Relaxed structures: InGa2N3

The Ga and In atoms of InGa2N3 were arranged in different patterns on the sites that they share. All patterns used one cell of 12 atoms with 6 of these sites, and the atoms and the lattice relaxed.

InGa2N3 (Cm), Cm order with 50% unlike pairs, relaxed in PBEsol:
{"group": "Cm", "cell": {"a": 17.1, "b": 3.284, "c": 5.725, "beta": 109.19}, "sites": [["Ga", "2a", 0.0021, 0.5, 0.5052], ["Ga", "2a", 0.1664, 0, 0.8281], ["Ga", "2a", 0.168, 0.5, 0.3415], ["Ga", "2a", 0.3299, 0, 0.6609], ["In", "2a", 0.002, 0, 0.9971], ["In", "2a", 0.3323, 0.5, 0.1698], ["N", "2a", 0.1241, 0.5, 0.6273], ["N", "2a", 0.1353, 0, 0.1345], ["N", "2a", 0.2863, 0, 0.9311], ["N", "2a", 0.2879, 0.5, 0.4759], ["N", "2a", 0.4507, 0, 0.762], ["N", "2a", 0.4648, 0.5, 0.3166]]}

InGa2N3 (Cm), Cm order with 44% unlike pairs, relaxed in PBEsol:
{"group": "Cm", "cell": {"a": 17.151, "b": 3.29, "c": 5.732, "beta": 109.49}, "sites": [["Ga", "2a", 0.1567, 0.5, 0.0072], ["Ga", "2a", 0.3267, 0, 0.017], ["Ga", "2a", 0.4928, 0.5, 0.0146], ["Ga", "2a", 0.4929, 0, 0.5176], ["In", "2a", 0.1571, 0, 0.5136], ["In", "2a", 0.3284, 0.5, 0.5107], ["N", "2a", 0.1109, 0.5, 0.6523], ["N", "2a", 0.1152, 0, 0.119], ["N", "2a", 0.2801, 0.5, 0.1149], ["N", "2a", 0.2872, 0, 0.664], ["N", "2a", 0.4515, 0, 0.1438], ["N", "2a", 0.4592, 0.5, 0.6487]]}
